Relaxed structures: ScV2AlO6

One point defect at a time was put into ScV2AlO6: Al vacancy; H interstitial. The perfect cell has 40 atoms. Its lattice was held, and the atoms relaxed.

A neutral Al vacancy in ScV2AlO6 (R3), 40-atom cell, spin-polarized, relaxed in r2SCAN:
{"group": "R3", "cell": {"a": 10.082, "c": 13.681}, "sites": [["Al", "9b", 0.1683, 0.3371, 0.8268], ["O", "9b", 0.0015, 0.6579, 0.8871], ["O", "9b", 0.0077, 0.162, 0.8917], ["O", "9b", 0.008, 0.1739, 0.2208], ["O", "9b", 0.0242, 0.8413, 0.7283], ["O", "9b", 0.0246, 0.3409, 0.7315], ["O", "9b", 0.1423, 0.4713, 0.2238], ["O", "9b", 0.1565, 0.6839, 0.7292], ["O", "9b", 0.1674, 0.1404, 0.3822], ["Sc", "3a", 0, 0, 0.006], ["Sc", "9b", 0.0043, 0.5026, 0.0013], ["V", "3a", 0, 0, 0.2952], ["V", "3a", 0, 0, 0.7982], ["V", "9b", 0.0056, 0.4966, 0.2899], ["V", "9b", 0.1702, 0.8238, 0.1286]]}

A neutral Al vacancy in ScV2AlO6 (R3), 40-atom cell, spin-polarized, relaxed in PBEsol:
{"group": "R3", "cell": {"a": 10.019, "c": 13.66}, "sites": [["Al", "9b", 0.1685, 0.3373, 0.8271], ["O", "9b", 0.0074, 0.1609, 0.8915], ["O", "9b", 0.0076, 0.1722, 0.2218], ["O", "9b", 0.0088, 0.6739, 0.2207], ["O", "9b", 0.0248, 0.8441, 0.7278], ["O", "9b", 0.027, 0.3433, 0.7304], ["O", "9b", 0.1394, 0.4675, 0.2213], ["O", "9b", 0.154, 0.6805, 0.7299], ["O", "9b", 0.1653, 0.1396, 0.382], ["Sc", "3a", 0, 0, 0.0055], ["Sc", "9b", 0.0039, 0.5012, 0.0009], ["V", "3a", 0, 0, 0.2979], ["V", "3a", 0, 0, 0.798], ["V", "9b", 0.0047, 0.4982, 0.2905], ["V", "9b", 0.1716, 0.8249, 0.13]]}

A neutral H interstitial in ScV2AlO6 (R3), 40-atom cell, spin-polarized, relaxed in r2SCAN:
41
Lattice="5.0409 2.9104 -4.5603 5.0409 -2.9104 4.5603 0 -5.8207 -4.5603" pbc="T T T"
Al 2.517 -4.374 -6.695
Al 5.001 0.055 -6.699
Al 7.511 -4.257 -6.583
V 4.997 -2.866 -6.286
O 3.972 -4.276 -5.368
O 4.367 -1.208 -5.354
O 6.688 -3.146 -5.337
Sc 7.556 -1.575 -4.558
Sc 0.018 -5.785 -4.509
Sc 5.021 -5.773 -4.503
Sc 2.534 -1.476 -4.522
V 2.501 -4.353 -3.935
V 7.54 -4.392 -3.877
V 5.033 0.043 -3.93
O 8.47 -5.867 -2.978
O 3.411 -5.829 -2.952
O 0.712 -4.365 -2.962
O 5.736 -4.405 -2.983
O 3.394 -2.759 -2.977
O 8.401 -2.739 -3.003
O 5.989 -1.525 -2.99
O 3.301 -0.027 -3
O 5.916 1.578 -3.016
Al 5.045 -2.903 -2.116
V 5.053 -5.81 -1.721
V 2.539 -1.463 -1.732
V 7.506 -1.418 -1.722
O 9.298 -1.578 -0.857
O 3.96 -7.182 -0.794
O 6.747 -6.045 -0.819
O 4.332 -4.167 -0.785
O 6.547 -2.904 -0.842
O 4.31 -1.653 -0.776
O 1.843 0.143 -0.834
O 6.867 0.158 -0.817
O 1.539 -2.803 -0.734
V 5.136 -2.895 0.602
H 2.746 -2.379 0.686
O 5.956 -4.436 1.533
O 3.206 -2.756 1.47
O 5.901 -1.369 1.543

A neutral H interstitial in ScV2AlO6 (R3), 40-atom cell, spin-polarized, relaxed in PBEsol:
41
Lattice="5.0095 2.8923 -4.5532 5.0095 -2.8923 4.5532 0 -5.7845 -4.5532" pbc="T T T"
Sc 5.016 -2.863 -9.042
Al 2.494 -4.332 -6.668
Al 5.004 0.04 -6.683
Al 7.468 -4.231 -6.574
V 4.96 -2.861 -6.291
O 4.365 -1.259 -5.358
O 3.956 -4.238 -5.349
O 6.637 -3.133 -5.316
Sc 4.995 -5.75 -4.484
Sc 7.506 -1.569 -4.545
Sc 2.529 -1.447 -4.497
V 7.5 -4.359 -3.902
V 2.494 -4.313 -3.942
V 5.009 0.031 -3.948
O 3.389 -5.786 -2.953
O 8.411 -5.823 -2.975
O 5.758 -4.372 -2.978
O 0.758 -4.345 -2.964
O 3.347 -2.784 -2.994
O 8.356 -2.764 -3.003
O 5.922 -1.482 -2.997
O 3.263 -0.015 -2.998
O 5.848 1.568 -2.977
Al 5.002 -2.882 -2.138
V 5.013 -5.77 -1.726
V 2.524 -1.414 -1.746
V 7.477 -1.434 -1.729
O 3.941 -7.129 -0.788
O 6.7 -5.988 -0.79
O 4.332 -4.18 -0.801
O 6.495 -2.822 -0.833
O 4.23 -1.643 -0.801
O 9.232 -1.612 -0.836
O 1.843 0.15 -0.795
O 6.85 0.145 -0.795
O 1.546 -2.774 -0.714
V 5.093 -2.865 0.566
H 2.663 -2.386 0.656
O 3.183 -2.743 1.446
O 5.932 -4.365 1.569
O 5.841 -1.34 1.577
